Relaxed structures: Co5Pd

In Co5Pd, every Co atom was replaced by Mn, Fe or Rh. Each began in the structure of Co5Pd, and the atoms and the lattice relaxed within its symmetry.

Co5Pd (P-3m1), spin-polarized, relaxed in PBEsol (our DFT code):
{"group": "P-3m1", "cell": {"a": 2.53, "c": 12.203}, "sites": [["Co", "1a", 0, 0, 0], ["Co", "2d", "1/3", "2/3", 0.1618], ["Co", "2d", "1/3", "2/3", 0.6798], ["Pd", "1b", 0, 0, 0.5]]}

Co5Pd (P-3m1), spin-polarized, relaxed in N12 (VASP):
{"group": "P-3m1", "cell": {"a": 2.533, "c": 12.215}, "sites": [["Co", "1a", 0, 0, 0], ["Co", "2d", "1/3", "2/3", 0.1617], ["Co", "2d", "1/3", "2/3", 0.6804], ["Pd", "1b", 0, 0, 0.5]]}

Mn5Pd (P-3m1), relaxed in PBEsol (our DFT code) (doubtful):
{"group": "P-3m1", "cell": {"a": 2.508, "c": 12.243}, "sites": [["Mn", "1a", 0, 0, 0], ["Mn", "2d", "1/3", "2/3", 0.1633], ["Mn", "2d", "1/3", "2/3", 0.6821], ["Pd", "1b", 0, 0, 0.5]]}

Mn5Pd (P-3m1), relaxed in N12 (VASP) (doubtful):
{"group": "P-3m1", "cell": {"a": 2.513, "c": 12.255}, "sites": [["Mn", "1a", 0, 0, 0], ["Mn", "2d", "1/3", "2/3", 0.1632], ["Mn", "2d", "1/3", "2/3", 0.6836], ["Pd", "1b", 0, 0, 0.5]]}

Mn5Pd (P-3m1), relaxed in r2SCAN (VASP) (doubtful):
{"group": "P-3m1", "cell": {"a": 2.518, "c": 12.302}, "sites": [["Mn", "1a", 0, 0, 0], ["Mn", "2d", "1/3", "2/3", 0.1631], ["Mn", "2d", "1/3", "2/3", 0.6828], ["Pd", "1b", 0, 0, 0.5]]}

Fe5Pd (P-3m1), spin-polarized, unstable to distortion according to a learned potential, relaxed in PBEsol (our DFT code):
{"group": "P-3m1", "cell": {"a": 2.623, "c": 12.181}, "sites": [["Fe", "1a", 0, 0, 0], ["Fe", "2d", "1/3", "2/3", 0.1587], ["Fe", "2d", "1/3", "2/3", 0.6774], ["Pd", "1b", 0, 0, 0.5]]}

Fe5Pd (P-3m1), spin-polarized, unstable to distortion according to a learned potential, relaxed in r2SCAN (VASP):
{"group": "P-3m1", "cell": {"a": 2.673, "c": 12.304}, "sites": [["Fe", "1a", 0, 0, 0], ["Fe", "2d", "1/3", "2/3", 0.1602], ["Fe", "2d", "1/3", "2/3", 0.6766], ["Pd", "1b", 0, 0, 0.5]]}

Rh5Pd (P-3m1), relaxed in PBEsol (our DFT code):
{"group": "P-3m1", "cell": {"a": 2.683, "c": 13.154}, "sites": [["Pd", "1b", 0, 0, 0.5], ["Rh", "1a", 0, 0, 0], ["Rh", "2d", "1/3", "2/3", 0.1655], ["Rh", "2d", "1/3", "2/3", 0.6709]]}

Rh5Pd (P-3m1), relaxed in N12 (VASP):
{"group": "P-3m1", "cell": {"a": 2.695, "c": 13.216}, "sites": [["Pd", "1b", 0, 0, 0.5], ["Rh", "1a", 0, 0, 0], ["Rh", "2d", "1/3", "2/3", 0.1653], ["Rh", "2d", "1/3", "2/3", 0.6712]]}

Mn5Pd (P-3m1), held on the lattice of Co5Pd, spin-polarized, relaxed in PBEsol (our DFT code) (doubtful):
{"group": "P-3m1", "cell": {"a": 2.53, "c": 12.202}, "sites": [["Mn", "1a", 0, 0, 0], ["Mn", "2d", "1/3", "2/3", 0.1629], ["Mn", "2d", "1/3", "2/3", 0.682], ["Pd", "1b", 0, 0, 0.5]]}

Mn5Pd (P-3m1), held on the lattice of Co5Pd, spin-polarized, relaxed in N12 (VASP) (doubtful):
{"group": "P-3m1", "cell": {"a": 2.533, "c": 12.216}, "sites": [["Mn", "1a", 0, 0, 0], ["Mn", "2d", "1/3", "2/3", 0.1629], ["Mn", "2d", "1/3", "2/3", 0.6834], ["Pd", "1b", 0, 0, 0.5]]}

Mn5Pd (P-3m1), held on the lattice of Co5Pd, spin-polarized, relaxed in r2SCAN (VASP) (doubtful):
{"group": "P-3m1", "cell": {"a": 2.551, "c": 12.388}, "sites": [["Mn", "1a", 0, 0, 0], ["Mn", "2d", "1/3", "2/3", 0.1582], ["Mn", "2d", "1/3", "2/3", 0.6758], ["Pd", "1b", 0, 0, 0.5]]}
